Computed properties of CaAgPt4 (Cmmm)

This crystal was built from SrCu5 (P6/mmm) by replacing Cu by Ag, then replacing Sr by Ca, then replacing 80% of the Ag by Pt in an ordered pattern.

PBEsol: plane-wave DFT (Quantum ESPRESSO), gave the structure
PET-OMat-S: machine-learned potential, relaxed for itself
r2SCAN+rVV10: meta-GGA DFT (VASP), at the PBEsol geometry

Computing times, on virtual CPUs of a shared server
Method | k-points | One run
PBEsol (Quantum ESPRESSO) | 8×8×9 | 2.6 min on 8 CPUs
r2SCAN+rVV10 (VASP) | 8×8×9 | not given
PET-OMat-S | n/a | under 1 s on 1 CPU
One run is the wall time to compute the 6-atom cell from scratch, at fixed geometry with those k-points, plus any analysis of its bands, orbitals and charges, which differs between methods.

The density of states is a broadened average over interpolated bands, and can be 20% or more from the value at the Fermi level itself.

data_CaAgPt4
_symmetry_space_group_name_H-M 'Cmmm'
_symmetry_Int_Tables_number 65
_cell_length_a 5.27
_cell_length_b 9.481
_cell_length_c 4.507
_cell_angle_alpha 90
_cell_angle_beta 90
_cell_angle_gamma 90
loop_
_atom_site_label
_atom_site_fract_x
_atom_site_fract_y
_atom_site_fract_z
Pt1 0.25 0.25 0.5
Pt2 0 0.2945 0
Ag1 0 0.5 0.5
Ca1 0 0 0

Method | Formation energy (eV/atom) | Volume per atom (Å³) | Bulk modulus (GPa) | Density of states within 0.4 eV of E_F (states/eV per atom)
PBEsol | −0.386 | 18.77 | n/a | 0.58
PET-OMat-S | −0.450 | 19.59 | 98 | n/a
r2SCAN+rVV10 | n/a | n/a | n/a | 0.52

It has no band gap in PBEsol, and the states at the Fermi level are mainly Pt d.

At 0 K, PET-OMat-S finds a vibration that is very soft or unstable. Its PBEsol energy of mixing from CaAg5 and CaPt5 in the P6/mmm structure is +41 meV/atom.